Relaxed structures: BaCd2As2

In BaCd2As2, every As atom was replaced by P or Sb. Each began in the structure of BaCd2As2, and the atoms and the lattice relaxed within its symmetry.

BaCd2P2 (P-3m1), relaxed in PBE (VASP):
{"group": "P-3m1", "cell": {"a": 4.457, "c": 7.623}, "sites": [["Ba", "1a", 0, 0, 0], ["Cd", "2d", "1/3", "2/3", 0.6311], ["P", "2d", "1/3", "2/3", 0.2664]]}

BaCd2Sb2 (P-3m1), relaxed in PBE (VASP):
{"group": "P-3m1", "cell": {"a": 4.87, "c": 8.159}, "sites": [["Ba", "1a", 0, 0, 0], ["Cd", "2d", "1/3", "2/3", 0.6332], ["Sb", "2d", "1/3", "2/3", 0.2635]]}

BaCd2P2 (P-3m1), held on the lattice of BaCd2As2, relaxed in PBE (VASP):
{"group": "P-3m1", "cell": {"a": 4.595, "c": 7.777}, "sites": [["Ba", "1a", 0, 0, 0], ["Cd", "2d", "1/3", "2/3", 0.6302], ["P", "2d", "1/3", "2/3", 0.2696]]}
